Relaxed structures: RuCoSi2

Films of RuCoSi2 with (001) faces were cut to different thicknesses. Each has the bulk's composition, and bare surfaces. The in-plane lattice was held at the bulk's, and all atoms relaxed.

The (001) surface of RuCoSi2 (P21), 4.6 Å film, spin-polarized, relaxed in PBEsol (GPAW):
8
Lattice="4.569 0 0 0 4.5707 0 0 0 16.2468" pbc="T T F"
Ru 4.071 3.832 6.603
Si 1.77 3.034 6.704
Si 4.152 1.536 7.411
Co 1.856 0.739 7.468
Co 2.696 3.024 8.779
Si 0.4 3.821 8.836
Si 2.783 0.749 9.543
Ru 0.482 1.547 9.644

The (001) surface of RuCoSi2 (P21), 9.1 Å film, spin-polarized, relaxed in PBEsol (GPAW):
16
Lattice="4.569 0 0 0 4.5707 0 0 0 20.8145" pbc="T T F"
Ru 4.071 3.868 6.617
Si 1.785 3.049 6.729
Si 4.168 1.558 7.345
Co 1.839 0.754 7.537
Co 2.761 2.879 8.822
Si 0.43 3.847 8.794
Si 2.687 0.692 9.641
Ru 0.508 1.635 9.757
Ru 4.028 3.92 11.058
Si 1.849 2.978 11.174
Co 1.775 0.593 11.992
Si 4.106 1.562 12.021
Co 2.697 3.039 13.278
Si 0.368 3.844 13.469
Si 2.751 0.764 14.085
Ru 0.465 1.582 14.198
